AlB3N3As (R3m)

The starting structure is that of BN (F-43m), with 1/4 of the N replaced by As and 1/4 of the B replaced by Al in one ordered arrangement.

How was it computed?
Structure relaxed by r2SCAN in our DFT code. Relaxed separately: the hybrid HSE06 (our DFT code), PBEsol (our DFT code) and the machine-learned potential PET-OMAD-S.

Computing times, on virtual CPUs of a shared AMD EPYC server
Method | k-points | One run
r2SCAN (our DFT code) | 14×14×14 | 2.1 min on 1 CPU
PBEsol (our DFT code) | 14×14×14 | 72 s on 1 CPU
r2SCAN+rVV10 (our DFT code) | 14×14×14 | 2.9 min on 2 CPUs
HSE06 (our DFT code) | 11×11×11 | 58 s on 8 CPUs
HISS+SOC (our DFT code) | 11×11×11 | 4.1 min on 16 CPUs
PET-OMAD-S | n/a | under 1 s on 1 CPU
One run is the wall time to compute the 8-atom cell from scratch, at fixed geometry with those k-points, plus any analysis of its bands, orbitals and charges, which differs between methods.

HSE06 tends to make a metal's bands too wide and its moments too large, so a GGA is often nearer to measurement. The density of states is a broadened average over interpolated bands, and can be 20% or more from the value at the Fermi level itself.

Where are the atoms?
Trigonal, R3m (No. 160, hexagonal axes), with a = 2.900 Å, c = 29.348 Å
B 3a (0, 0, 0.0067), 3a (0, 0, 0.7434), 3a (0, 0, 0.4801)
N 3a (0, 0, 0.6919), 3a (0, 0, 0.4282), 3a (0, 0, 0.9553)
Al 3a (0, 0, 0.2637)
As 3a (0, 0, 0.1806)

What is known of its stability?
At 0 K, r2SCAN finds no imaginary vibration at the zone centre, though PET-OMAD-S finds it unstable against strain.

What does the calculation predict?
Property | r2SCAN | HSE06 | PBEsol | PET-OMAD-S
Formation energy (eV/atom) | −0.510 | −0.456 | −0.515 | −0.546
Volume per atom (Å³) | 8.91 | 8.86 | 8.84 | 8.89
Bulk modulus (GPa) | n/a | n/a | 211 | n/a
Density of states at E_F (states/eV per atom) | 0.10 | 0.09 | 0.11 | n/a
Highest phonon at Γ (cm⁻¹) | 1165 | n/a | 1154 | 1120

It has no band gap in r2SCAN. It has none in HSE06 or HISS+SOC either. The tight-binding model GFN1-xTB disagrees on the band gap, giving 0.63 eV. Local-orbital optB88-vdW in the program SIESTA disagrees on the formation energy, giving −0.711 eV/atom.